Relaxed structures: Hf2NiCu

Films of Hf2NiCu with (010) faces were cut to different thicknesses. Each has the bulk's composition, and bare surfaces. Indices refer to the conventional cell of the ordered crystal (Amm2). The in-plane lattice was held at the bulk's, and all atoms relaxed.

The (010) surface of Hf2NiCu (Amm2), 4.8 Å film, relaxed in PBEsol (VASP):
12
Lattice="9.8129 0 0 0 4.0671 0 0 0 16.2249" pbc="T T F"
Cu 5.593 0 6.365
Ni 4.174 2.034 6.585
Hf 8.311 0 6.693
Hf 1.577 2.034 6.664
Cu 0.744 0 8.112
Hf 3.517 0 8.112
Hf 6.243 2.034 8.112
Ni 9.064 2.034 8.112
Hf 8.311 0 9.532
Hf 1.577 2.034 9.561
Ni 4.174 2.034 9.64
Cu 5.593 0 9.86

The (010) surface of Hf2NiCu (Amm2), 6.4 Å film, relaxed in PBEsol (VASP):
16
Lattice="9.8129 0 0 0 4.0671 0 0 0 17.8374" pbc="T T F"
Cu 5.553 0 6.444
Hf 8.27 0 6.634
Hf 1.618 2.034 6.657
Ni 4.177 2.034 6.688
Ni 9.095 2.034 7.881
Cu 0.729 0 7.95
Hf 6.34 2.034 8.139
Hf 3.469 0 8.189
Hf 8.376 0 9.648
Hf 1.433 2.034 9.698
Cu 5.635 0 9.887
Ni 4.189 2.034 9.956
Ni 9.083 2.034 11.15
Hf 3.363 0 11.203
Hf 6.525 2.034 11.181
Cu 0.647 0 11.393

The (010) surface of Hf2NiCu (Amm2), 8.1 Å film, relaxed in PBEsol (VASP):
20
Lattice="9.8129 0 0 0 4.0671 0 0 0 19.4498" pbc="T T F"
Cu 5.567 0 6.35
Ni 4.132 2.034 6.62
Hf 8.31 0 6.704
Hf 1.513 2.034 6.683
Ni 9.063 2.034 8.007
Cu 0.747 0 8.083
Hf 3.509 0 8.13
Hf 6.293 2.034 8.063
Cu 5.708 0 9.725
Hf 8.397 0 9.725
Hf 1.5 2.034 9.725
Ni 4.258 2.034 9.725
Hf 3.509 0 11.319
Cu 0.747 0 11.366
Hf 6.293 2.034 11.387
Ni 9.063 2.034 11.443
Hf 8.31 0 12.745
Hf 1.513 2.034 12.767
Ni 4.132 2.034 12.83
Cu 5.567 0 13.099

The (010) surface of Hf2NiCu (Amm2), 9.7 Å film, relaxed in PBEsol (VASP):
24
Lattice="9.8129 0 0 0 4.0671 0 0 0 21.0623" pbc="T T F"
Cu 5.554 0 6.38
Hf 8.289 0 6.696
Hf 1.548 2.034 6.676
Ni 4.145 2.034 6.653
Ni 9.073 2.034 7.981
Cu 0.74 0 8.061
Hf 6.289 2.034 8.1
Hf 3.494 0 8.156
Hf 8.39 0 9.718
Hf 1.483 2.034 9.719
Ni 4.188 2.034 9.714
Cu 5.684 0 9.777
Cu 0.778 0 11.285
Hf 3.483 0 11.344
Hf 6.389 2.034 11.344
Ni 9.095 2.034 11.348
Hf 8.401 0 12.907
Cu 5.646 0 13.001
Hf 1.383 2.034 12.962
Ni 4.166 2.034 13.082
Hf 3.382 0 14.367
Hf 6.455 2.034 14.386
Ni 9.051 2.034 14.41
Cu 0.648 0 14.682
